CoNi2Cu2 (I4/mmm)

This crystal was built from CoNi2Al2 (I4/mmm; itself made from Al by substitution) by replacing Al by Cu.

Method
We optimised the atoms and lattice with plane-wave PBE in VASP, keeping the symmetry. We then ran r2SCAN (VASP) on the result. For comparison we relaxed it with the machine-learned potential MACE-MPA-0.

Computing times, on virtual CPUs of a shared server
Method | k-points | One run
PBE (VASP) | 12×12×12 | 3.3 min on 4 CPUs
r2SCAN (VASP) | 12×12×12 | 10 min on 8 CPUs
MACE-MPA-0 | n/a | 1.4 s on 1 CPU
One run is the wall time to compute the 5-atom cell from scratch, at fixed geometry with those k-points, plus any analysis of its bands, orbitals and charges, which differs between methods.

The cell's proportions changed by 42% as it relaxed. The plasma energy is the unscreened one, from the bands' slopes on the Fermi surface, which was sampled on a fine grid of its own, and not on the k-mesh. It is not the plasmon's energy, which is shifted by transitions between bands. Among metals that have been measured, Drude fits to optical data mostly come within 10% of such values for simple and noble metals. They are up to about 40% lower for transition metals and their compounds, and lower still for strongly correlated ones. The mean over directions is a root mean square. Bulk CoNi2Cu2 was computed with parallel spins. At its relaxed geometry under PBE, the lower of two antiparallel starts ends within 15 meV per magnetic atom, so the true order is left open.

Structure
Tetragonal, I4/mmm (No. 139), with a = 2.492 Å, c = 18.245 Å
Cu 4e (0, 0, 0.1020)
Co 2b (0, 0, 1/2)
Ni 4e (0, 0, 0.2971)

Stability
At 0 K, MACE-MPA-0 finds no imaginary vibration in a supercell of 80 atoms. In PBE it is unstable against its elements.

Properties
Property | PBE | MACE-MPA-0 | r2SCAN
Formation energy (eV/atom) | 0.091 | 0.093 | n/a
Spin moment per atom (μB) | 0.53 | n/a | 0.62
Volume per atom (Å³) | 11.33 | 11.38 | n/a
Drude plasma energy (mean over directions), in eV | 5.42 | n/a | n/a

It has no band gap in PBE, and the states at the Fermi level are mainly Ni d and Co d. The force field EAM has no result, as it relaxes the parent to another structure.